Relaxed structures: Bi4NO4I

In Bi4NO4I, every I atom was replaced by Cl or Br. Each began in the structure of Bi4NO4I, and the atoms and the lattice relaxed within its symmetry.

Bi4NO4Br (C2/m), held on the lattice of Bi4NO4I, relaxed in PBEsol (VASP):
{"group": "C2/m", "cell": {"a": 12.072, "b": 3.634, "c": 8.601, "beta": 101.73}, "sites": [["Bi", "4i", 0.116, 0.5, 0.4081], ["Bi", "4i", 0.1642, 0.5, 0.8418], ["Br", "2a", 0, 0, 0], ["N", "2c", 0, 0, 0.5], ["O", "4i", 0.2331, 0.5, 0.108], ["O", "4i", 0.2467, 0.5, 0.6232]]}
